Computed properties of Cs2TeBr3I3 (R3m)

The starting structure is that of Cs2PtI6 (Fm-3m), with half of the I replaced by Br and Pt replaced by Te in one ordered arrangement.

Method
Structure relaxed by PBEsol in the program VASP. Also run on that structure: the hybrid HSE06@PBE (GPAW) and LAK (VASP). Relaxed separately: the machine-learned potential SevenNet-l3i5.

Computing times, on virtual CPUs of a shared server
Method | k-points | One run
PBEsol (VASP) | 5×5×5 | not given
LAK (VASP) | 5×5×5 | not given
HSE06@PBE (GPAW) | 3×3×3 | 2.5 min on 4 CPUs
SevenNet-l3i5 | n/a | under 1 s on 1 CPU
One run is the wall time to compute the 9-atom cell from scratch, at fixed geometry with those k-points, plus any analysis of its bands, orbitals and charges, which differs between methods.

The HSE06@PBE k-mesh misses a band edge, which was reached by a step of 0.24 eV along the PBEsol bands. Spin-orbit coupling is left out of the properties listed below, though the crystal holds I and Te. The formation energy's elemental references include the Br2 molecule and the I2 molecule.

Structure
Trigonal, R3m (No. 160, hexagonal axes), with a = 8.032 Å, c = 19.367 Å
Br 9b (0.5064, 0.0127, 0.2498)
Te 3a (0, 0, 0.9977)
I 9b (0.1703, 0.3406, 0.0852)
Cs 3a (0, 0, 0.2497), 3a (0, 0, 0.7477)

Te has 3 Br at 2.73 and 3 I at 2.91 Å.

Stability
At 0 K, SevenNet-l3i5 finds a vibration that is very soft or unstable.

Properties
Property | Method and value
Band gap (eV) | PBEsol gives 1.57, HSE06@PBE gives 2.16, LAK gives 1.76
Formation energy (eV/atom) | PBEsol gives −1.136, SevenNet-l3i5 gives −1.069
Volume per atom (Å³) | PBEsol gives 40.08, SevenNet-l3i5 gives 45.99

In PBEsol the gap is indirect; the valence edge is mainly I p and Br p.